Computed properties of K2TeI2Br2 (P42/mnm)

This crystal was derived from K2TeI4 (I4/mmm) by replacing 50% of the I by Br in an ordered pattern, then rearranging the Br and I atoms into a pattern of space group Cmmm.

How was it computed?
VASP relaxed the cell in HSE06, with PBE PAW potentials (K_sv, Br, Te_GW, I_GW), a 450 eV cutoff, Gaussian smearing of 0.02 eV, 25% exact exchange screened at 0.2 1/Å, and energies, forces and stresses corrected to twice the k-points along each axis by r2SCAN's change. A copy was also relaxed with r2SCAN (VASP).

Computing times, on virtual CPUs of a shared Intel Xeon server
Method | k-points | One run
HSE06 (VASP) | 2×2×2 | 4.3 min on 12 CPUs
r2SCAN (VASP) | 3×3×3 | 3.8 min on 2 CPUs
One run is the wall time to compute the 14-atom cell from scratch, at fixed geometry with those k-points, plus any analysis of its bands, orbitals and charges, which differs between methods. Semilocal runs correct the energies, forces and stresses of HSE06 (VASP) for a coarse k-mesh, and a single run's time leaves them out.

A machine-learned potential finds that this structure, once disturbed, distorts and gains at least 5 meV per atom. Spin-orbit coupling is left out of the properties listed below, though the crystal holds I and Te. The formation energy's elemental references include the Br2 molecule and the I2 molecule. The HSE06 k-mesh is coarse, which can put its gap about 0.05 eV off.

Where are the atoms?
{"space_group": "P42/mnm (No. 136)", "abc_angstrom": [8.091, 8.091, 9.029], "angles": [90, 90, 90], "sites": [["K", "4d", 0, 0.5, 0.25], ["Te", "2a", 0, 0, 0], ["Br", "4f", 0.2401, 0.2401, 0], ["I", "4g", 0.2586, 0.7414, 0]]}

What does the calculation predict?
Property | HSE06 | r2SCAN
Band gap (eV) | 2.53 | 1.78
Formation energy (eV/atom) | −1.143 | −1.257
Volume per atom (Å³) | 42.22 | 40.68
Harmonic-mean electron mass (m_e) | n/a | 0.537

In HSE06 the gap is indirect; the valence edge is mainly Te p; the conduction edge is mainly Te p and I p.

What is known of its stability?
At 0 K, the machine-learned potential PET-OMAD-S finds it unstable, with imaginary vibration at the zone centre (down to 29i cm⁻¹). In HSE06 another ordering, of space group Fmmm, lies 8 meV/atom lower.